Relaxed structures: MoSSe

One point defect at a time was put into MoSSe: Se vacancy; Mo vacancy (next to 6 Se). The perfect cell has 24 atoms. Its lattice was held, and the atoms relaxed.

A neutral Se vacancy in MoSSe (P-6m2), 24-atom cell, relaxed in PBE+D3(BJ) (GPAW):
{"group": "P3m1", "cell": {"a": 6.418, "c": 12.386}, "sites": [["Mo", "1a", 0, 0, 0.9995], ["Mo", "1c", "2/3", "1/3", 0.5015], ["Mo", "3d", 0, 0.5, 0.999], ["Mo", "3d", 0.161, 0.322, 0.5004], ["S", "1c", "2/3", "1/3", 0.124], ["S", "1c", "2/3", "1/3", 0.8741], ["S", "3d", 0.1662, 0.3325, 0.8743], ["S", "3d", 0.1669, 0.3337, 0.1241], ["Se", "1a", 0, 0, 0.361], ["Se", "3d", 0.0056, 0.5028, 0.3657], ["Se", "3d", 0.5003, 0.0005, 0.6375]]}

A neutral Mo vacancy (next to 6 Se) in MoSSe (P-6m2), 24-atom cell, relaxed in PBE+D3(BJ) (GPAW):
{"group": "P-6m2", "cell": {"a": 6.418, "c": 12.386}, "sites": [["Mo", "1c", "1/3", "2/3", 0], ["Mo", "3j", 0.3334, 0.1667, 0], ["Mo", "3k", 0.0054, 0.5027, 0.5], ["S", "2g", 0, 0, 0.1247], ["S", "6n", 0.5001, 0.0003, 0.125], ["Se", "2h", "1/3", "2/3", 0.3615], ["Se", "6n", 0.3194, 0.1597, 0.3668]]}
